Relaxed structures: RbZnBr3

Films of RbZnBr3 with (10-10) faces were cut to different thicknesses. Each has the bulk's composition, and bare surfaces. Indices refer to the conventional cell of the ordered crystal (P63/mmc). The in-plane lattice was held at the bulk's, and all atoms relaxed.

The (10-10) surface of RbZnBr3 (P63/mmc), 6.4 Å film, relaxed in PBEsol (GPAW):
10
Lattice="7.3451 0 0 0 6.3066 0 0 0 17.2413" pbc="T T F"
Br 3.673 1.577 6.616
Rb 0 1.577 6.917
Br 1.87 4.73 7.511
Br 5.476 4.73 7.511
Zn 3.673 0 8.621
Zn 3.673 3.153 8.621
Br 1.87 1.577 9.73
Br 5.476 1.577 9.73
Rb 0 4.73 10.324
Br 3.673 4.73 10.625

The (10-10) surface of RbZnBr3 (P63/mmc), 12.7 Å film, relaxed in PBEsol (GPAW):
20
Lattice="7.3451 0 0 0 6.3066 0 0 0 23.6033" pbc="T T F"
Br 3.673 1.577 6.561
Rb 0 1.577 6.929
Br 1.846 4.73 7.556
Br 5.5 4.73 7.556
Zn 3.673 3.167 8.561
Zn 3.673 6.292 8.561
Br 1.904 1.577 9.703
Br 5.442 1.577 9.703
Br 3.673 4.73 10.627
Rb 0 4.73 10.72
Rb 3.673 1.577 12.883
Br 0 1.577 12.976
Br 1.769 4.73 13.901
Br 5.576 4.73 13.901
Zn 0 0.014 15.042
Zn 0 3.139 15.042
Br 1.827 1.577 16.047
Br 5.518 1.577 16.047
Rb 3.673 4.73 16.674
Br 0 4.73 17.042

The (10-10) surface of RbZnBr3 (P63/mmc), 19.1 Å film, relaxed in PBEsol (GPAW):
30
Lattice="7.3451 0 0 0 6.3066 0 0 0 29.9653" pbc="T T F"
Br 3.673 1.577 6.55
Rb 0 1.577 6.92
Br 1.846 4.73 7.553
Br 5.5 4.73 7.553
Zn 3.673 3.167 8.553
Zn 3.673 6.293 8.553
Br 1.905 1.577 9.691
Br 5.44 1.577 9.691
Br 3.673 4.73 10.626
Rb 0 4.73 10.731
Br 0 1.577 12.924
Rb 3.673 1.577 12.876
Br 1.792 4.73 13.94
Br 5.553 4.73 13.94
Zn 0 0 14.983
Zn 0 3.153 14.983
Br 1.792 1.577 16.026
Br 5.553 1.577 16.026
Br 0 4.73 17.042
Rb 3.673 4.73 17.09
Rb 0 1.577 19.234
Br 3.673 1.577 19.34
Br 1.905 4.73 20.274
Br 5.44 4.73 20.274
Zn 3.673 0.014 21.412
Zn 3.673 3.139 21.412
Br 1.846 1.577 22.413
Br 5.5 1.577 22.413
Rb 0 4.73 23.045
Br 3.673 4.73 23.415
